Relaxed structures: Cr6CdGe

Biaxial strain was applied to Cr6CdGe in the (001) plane. Positive strain is tensile. Indices refer to the conventional cell of the ordered crystal (Pm-3). The atoms and the rest of the lattice relaxed, so that the only stress is the imposed one.

Cr6CdGe (Pm-3), -1.6% biaxial strain in the (001) plane, relaxed in PBEsol (VASP):
{"group": "Pmmm", "cell": {"a": 4.557, "b": 4.557, "c": 4.68}, "sites": [["Cd", "1a", 0, 0, 0], ["Cr", "2k", 0.2735, 0.5, 0], ["Cr", "2n", 0, 0.2681, 0.5], ["Cr", "2s", 0.5, 0, 0.2723], ["Ge", "1h", 0.5, 0.5, 0.5]]}

Cr6CdGe (Pm-3), -0.8% biaxial strain in the (001) plane, relaxed in PBEsol (VASP):
{"group": "Pmmm", "cell": {"a": 4.594, "b": 4.594, "c": 4.655}, "sites": [["Cd", "1a", 0, 0, 0], ["Cr", "2k", 0.2734, 0.5, 0], ["Cr", "2n", 0, 0.2706, 0.5], ["Cr", "2s", 0.5, 0, 0.2727], ["Ge", "1h", 0.5, 0.5, 0.5]]}

Cr6CdGe (Pm-3), +0.8% biaxial strain in the (001) plane, relaxed in PBEsol (VASP):
{"group": "Pmmm", "cell": {"a": 4.607, "b": 4.668, "c": 4.668}, "sites": [["Cd", "1a", 0, 0, 0], ["Cr", "2k", 0.2737, 0.5, 0], ["Cr", "2n", 0, 0.2728, 0.5], ["Cr", "2s", 0.5, 0, 0.2757], ["Ge", "1h", 0.5, 0.5, 0.5]]}

Cr6CdGe (Pm-3), +1.6% biaxial strain in the (001) plane, relaxed in PBEsol (VASP):
{"group": "Pmmm", "cell": {"a": 4.583, "b": 4.705, "c": 4.705}, "sites": [["Cd", "1a", 0, 0, 0], ["Cr", "2k", 0.2743, 0.5, 0], ["Cr", "2n", 0, 0.2723, 0.5], ["Cr", "2s", 0.5, 0, 0.2783], ["Ge", "1h", 0.5, 0.5, 0.5]]}

Cr6CdGe (Pm-3), +1.6% biaxial strain in the (001) plane, other dimensions held, relaxed in PBEsol (VASP):
{"group": "Pmmm", "cell": {"a": 4.631, "b": 4.705, "c": 4.705}, "sites": [["Cd", "1a", 0, 0, 0], ["Cr", "2k", 0.2756, 0.5, 0], ["Cr", "2n", 0, 0.2746, 0.5], ["Cr", "2s", 0.5, 0, 0.278], ["Ge", "1h", 0.5, 0.5, 0.5]]}
